Crystal record: TiCoPtAl (I-4m2)

The starting structure is a calculated one from the Alexandria database (agm005181281).

Method
We optimised the atoms and lattice with plane-wave r2SCAN in our DFT code, keeping the symmetry. For comparison we relaxed it with the hybrid HSE06 (our DFT code) and PBEsol (our DFT code).

Computing times, on virtual CPUs of a shared AMD EPYC server
Method | k-points | One run
r2SCAN (our DFT code) | 13×13×13 | 73 s on 1 CPU
r2SCAN (VASP) | 13×13×13 | not given
PBEsol (our DFT code) | 13×13×13 | 35 s on 1 CPU
r2SCAN+rVV10 (our DFT code) | 13×13×13 | 34 s on 1 CPU
HSE06 (our DFT code) | 11×11×11 | 39 s on 6 CPUs
RPA@r2SCAN (VASP) | n/a | not given
PBEsol+DMFT (w2dynamics) | 16×16×16 | not given
One run is the wall time to compute the 4-atom cell from scratch, at fixed geometry with those k-points, plus any analysis of its bands, orbitals and charges, which differs between methods. The RPA's time for a cell covers about twenty starts of its program, on the primitive cell and several k-meshes, which count as one run. DMFT's k-points and times are for primitive cells, which can have fewer atoms, and one run covers its bands and all the iterations of its loop.

The properties listed below are for a state with no moment on Co. HSE06 tends to make a metal's bands too wide and its moments too large, so a GGA is often nearer to measurement. The density of states is a broadened average over interpolated bands, and can be 20% or more from the value at the Fermi level itself.

Structure
Tetragonal, I-4m2 (No. 119), with a = 3.929 Å, c = 7.026 Å
Al 2b (0, 0, 1/2)
Ti 2a (0, 0, 0)
Co 2d (1/2, 0, 1/4)
Pt 2c (0, 1/2, 1/4)

Properties
Property | r2SCAN | HSE06 | PBEsol
Formation energy (eV/atom) | −0.778 | −0.790 | −0.792
Volume per atom (Å³) | 13.56 | 13.47 | 13.39
Bulk modulus (GPa) | n/a | n/a | 206
Density of states at E_F (states/eV per atom) | 0.33 | 0.10 | 0.48
Shear modulus (GPa) | n/a | n/a | 78
Debye temperature from elasticity (K) | n/a | n/a | 388

It has no band gap in r2SCAN, and the states at the Fermi level are mainly Co d and Ti d. It has none in HSE06 either. The machine-learned potential SevenNet-0 disagrees on the shear modulus, giving 46 GPa. The force field EAM disagrees on the shear modulus, giving 53 GPa. Dynamical mean-field theory (PBEsol+DMFT in w2dynamics; U = 7.3 eV and J = 0.88 eV on Co d; U = 3.7 eV and J = 0.57 eV on Ti d) describes the paramagnet at 600 K. Such results depend on U and J. The paramagnet is a Fermi liquid. It has a mass enhancement of 1.4 and no large unscreened d moment.

Stability
At 0 K, PBEsol finds no imaginary vibration at the zone centre. The RPA's numerical error is about 5 meV per atom in a crystal with a clear gap and 15 in one without, or at times three times that, so it doesn't resolve smaller differences. Its formation energies count from magnetic elements whose own energies can be 0.1 to 0.2 eV per atom off. In RPA@r2SCAN (VASP), at the r2SCAN geometry, this crystal's formation energy from the elements is −0.755 eV/atom.